CuAsO2 (P4mm)

CuAsO2 was built from CuBiO2 (P4mm; itself made from SnO by substitution) by replacing Bi by As.

How was it computed?
Structure relaxed by PBE+D3(BJ) in the program VASP.

Computing times, on virtual CPUs of a shared server
Method | k-points | One run
PBE+D3(BJ) (VASP) | 9×9×10 | 43 s on 1 CPU
SCAN (VASP) | 9×9×10 | 3.4 min on 1 CPU
One run is the wall time to compute the 4-atom cell from scratch, at fixed geometry with those k-points, plus any analysis of its bands, orbitals and charges, which differs between methods.

A machine-learned potential finds that this structure, once disturbed, distorts and gains at least 258 meV per atom. The density of states is a broadened average over interpolated bands, and can be 20% or more from the value at the Fermi level itself. The Fermi velocity is from interpolated bands, which at times puts it 10 to 20% too low.

What does the calculation predict?
Method | Formation energy (eV/atom) | Volume per atom (Å³) | Density of states at E_F (states/eV per atom) | Mean Fermi velocity (10⁵ m/s)
PBE+D3(BJ) | −0.499 | 11.93 | 0.28 | 5.8

It has no band gap in PBE+D3(BJ), and the states at the Fermi level are mainly Cu d and O p. Local-orbital LDA in the program SIESTA disagrees on the formation energy, giving −0.734 eV/atom.

Where are the atoms?
The crystal is tetragonal (P4mm). Its primitive cell in POSCAR format:
CuAsO2
1.0
3.9627 0 0
0 3.9627 0
0 0 3.0397
O Cu As
2 1 1
Direct
0.5 0 0.0289
0 0.5 0.0289
0 0 0.1287
0.5 0.5 0.8134